Relaxed structures: NaLiAu2Pb2Te4

A uniaxial stress strained NaLiAu2Pb2Te4 along [100]. Positive strain is tensile. Indices refer to the conventional cell of the ordered crystal (P2). The atoms and the rest of the lattice relaxed, so that the only stress is the imposed one.

NaLiAu2Pb2Te4 (P2), relaxed in HSE06:
{"group": "P2", "cell": {"a": 7.799, "b": 4.961, "c": 8.185, "beta": 100.12}, "sites": [["Au", "2e", 0.004, 0.0019, 0.7194], ["Li", "1b", 0, 0.4939, 0.5], ["Na", "1a", 0, 0.5116, 0], ["Pb", "1c", 0.5, 0.1488, 0], ["Pb", "1d", 0.5, 0.8418, 0.5], ["Te", "2e", 0.2743, 0.2941, 0.304], ["Te", "2e", 0.2808, 0.706, 0.7902]]}

NaLiAu2Pb2Te4 (P2), -1% uniaxial strain along [100], relaxed in HSE06:
{"group": "P2", "cell": {"a": 7.722, "b": 4.981, "c": 8.211, "beta": 99.8}, "sites": [["Au", "2e", 0.0043, 0.0015, 0.7199], ["Li", "1b", 0, 0.4938, 0.5], ["Na", "1a", 0, 0.5083, 0], ["Pb", "1c", 0.5, 0.1466, 0], ["Pb", "1d", 0.5, 0.846, 0.5], ["Te", "2e", 0.2745, 0.2969, 0.3049], ["Te", "2e", 0.2819, 0.7043, 0.7912]]}

NaLiAu2Pb2Te4 (P2), -1% uniaxial strain along [100], relaxed in PBEsol:
{"group": "P2", "cell": {"a": 7.639, "b": 4.819, "c": 8.136, "beta": 102.29}, "sites": [["Au", "2e", 0.0069, 0.9978, 0.6852], ["Li", "1b", 0, 0.4911, 0.5], ["Na", "1a", 0, 0.6063, 0], ["Pb", "1c", 0.5, 0.1339, 0], ["Pb", "1d", 0.5, 0.8255, 0.5], ["Te", "2e", 0.269, 0.2965, 0.2895], ["Te", "2e", 0.285, 0.6774, 0.78]]}

NaLiAu2Pb2Te4 (P2), -1% uniaxial strain along [100], relaxed in r2SCAN:
{"group": "P2", "cell": {"a": 7.798, "b": 4.951, "c": 8.158, "beta": 100.2}, "sites": [["Au", "2e", 0.0046, 0.001, 0.7108], ["Li", "1b", 0, 0.4945, 0.5], ["Na", "1a", 0, 0.5205, 0], ["Pb", "1c", 0.5, 0.146, 0], ["Pb", "1d", 0.5, 0.8412, 0.5], ["Te", "2e", 0.2726, 0.2948, 0.3025], ["Te", "2e", 0.2806, 0.7031, 0.7896]]}

NaLiAu2Pb2Te4 (P2), -2% uniaxial strain along [100], relaxed in HSE06:
{"group": "P2", "cell": {"a": 7.641, "b": 5.006, "c": 8.245, "beta": 99.59}, "sites": [["Au", "2e", 0.0047, 0.0015, 0.7214], ["Li", "1b", 0, 0.4934, 0.5], ["Na", "1a", 0, 0.507, 0], ["Pb", "1c", 0.5, 0.143, 0], ["Pb", "1d", 0.5, 0.8507, 0.5], ["Te", "2e", 0.2751, 0.2995, 0.3051], ["Te", "2e", 0.283, 0.7019, 0.7913]]}

NaLiAu2Pb2Te4 (P2), -2% uniaxial strain along [100], relaxed in PBEsol:
{"group": "P2", "cell": {"a": 7.559, "b": 4.837, "c": 8.167, "beta": 102.36}, "sites": [["Au", "2e", 0.0078, 0.9969, 0.684], ["Li", "1b", 0, 0.4899, 0.5], ["Na", "1a", 0, 0.6153, 0], ["Pb", "1c", 0.5, 0.1297, 0], ["Pb", "1d", 0.5, 0.8284, 0.5], ["Te", "2e", 0.2687, 0.2983, 0.2888], ["Te", "2e", 0.2864, 0.6731, 0.7797]]}

NaLiAu2Pb2Te4 (P2), -2% uniaxial strain along [100], relaxed in r2SCAN:
{"group": "P2", "cell": {"a": 7.717, "b": 4.977, "c": 8.18, "beta": 99.84}, "sites": [["Au", "2e", 0.005, 0.0013, 0.7092], ["Li", "1b", 0, 0.4959, 0.5], ["Na", "1a", 0, 0.5134, 0], ["Pb", "1c", 0.5, 0.1437, 0], ["Pb", "1d", 0.5, 0.845, 0.5], ["Te", "2e", 0.2731, 0.2978, 0.3038], ["Te", "2e", 0.2813, 0.702, 0.7908]]}

NaLiAu2Pb2Te4 (P2), -3% uniaxial strain along [100], relaxed in HSE06:
{"group": "P2", "cell": {"a": 7.563, "b": 5.031, "c": 8.268, "beta": 99.27}, "sites": [["Au", "2e", 0.0049, 0.0013, 0.7218], ["Li", "1b", 0, 0.4937, 0.5], ["Na", "1a", 0, 0.5029, 0], ["Pb", "1c", 0.5, 0.1407, 0], ["Pb", "1d", 0.5, 0.8547, 0.5], ["Te", "2e", 0.2754, 0.3019, 0.306], ["Te", "2e", 0.284, 0.7007, 0.7923]]}

NaLiAu2Pb2Te4 (P2), -3% uniaxial strain along [100], relaxed in PBEsol:
{"group": "P2", "cell": {"a": 7.482, "b": 4.858, "c": 8.194, "beta": 102.45}, "sites": [["Au", "2e", 0.0083, 0.9958, 0.6829], ["Li", "1b", 0, 0.4883, 0.5], ["Na", "1a", 0, 0.6231, 0], ["Pb", "1c", 0.5, 0.1266, 0], ["Pb", "1d", 0.5, 0.8312, 0.5], ["Te", "2e", 0.2684, 0.2999, 0.2882], ["Te", "2e", 0.2878, 0.6697, 0.7794]]}

NaLiAu2Pb2Te4 (P2), -3% uniaxial strain along [100], relaxed in r2SCAN:
{"group": "P2", "cell": {"a": 7.638, "b": 5.002, "c": 8.207, "beta": 99.49}, "sites": [["Au", "2e", 0.0052, 0.0015, 0.7101], ["Li", "1b", 0, 0.4962, 0.5], ["Na", "1a", 0, 0.5064, 0], ["Pb", "1c", 0.5, 0.1414, 0], ["Pb", "1d", 0.5, 0.8497, 0.5], ["Te", "2e", 0.2737, 0.3008, 0.3049], ["Te", "2e", 0.2822, 0.701, 0.7918]]}

NaLiAu2Pb2Te4 (P2), -3% uniaxial strain along [100], other dimensions held, relaxed in HSE06:
{"group": "P2", "cell": {"a": 7.565, "b": 4.961, "c": 8.182, "beta": 99.87}, "sites": [["Au", "2e", 0.0054, 0.0018, 0.7159], ["Li", "1b", 0, 0.4953, 0.5], ["Na", "1a", 0, 0.5144, 0], ["Pb", "1c", 0.5, 0.1394, 0], ["Pb", "1d", 0.5, 0.8503, 0.5], ["Te", "2e", 0.275, 0.305, 0.3032], ["Te", "2e", 0.2834, 0.6935, 0.7895]]}

NaLiAu2Pb2Te4 (P2), -3% uniaxial strain along [100], other dimensions held, relaxed in PBEsol:
{"group": "P2", "cell": {"a": 7.485, "b": 4.801, "c": 8.095, "beta": 101.95}, "sites": [["Au", "2e", 0.0119, 0.9991, 0.6845], ["Li", "1b", 0, 0.4931, 0.5], ["Na", "1a", 0, 0.6255, 0], ["Pb", "1c", 0.5, 0.1211, 0], ["Pb", "1d", 0.5, 0.8332, 0.5], ["Te", "2e", 0.2671, 0.3024, 0.2874], ["Te", "2e", 0.287, 0.662, 0.7796]]}

NaLiAu2Pb2Te4 (P2), -3% uniaxial strain along [100], other dimensions held, relaxed in r2SCAN:
{"group": "P2", "cell": {"a": 7.64, "b": 4.931, "c": 8.123, "beta": 100.18}, "sites": [["Au", "2e", 0.0061, 0.0007, 0.7003], ["Li", "1b", 0, 0.4967, 0.5], ["Na", "1a", 0, 0.5301, 0], ["Pb", "1c", 0.5, 0.1395, 0], ["Pb", "1d", 0.5, 0.8428, 0.5], ["Te", "2e", 0.2721, 0.3019, 0.3009], ["Te", "2e", 0.2822, 0.6929, 0.7888]]}
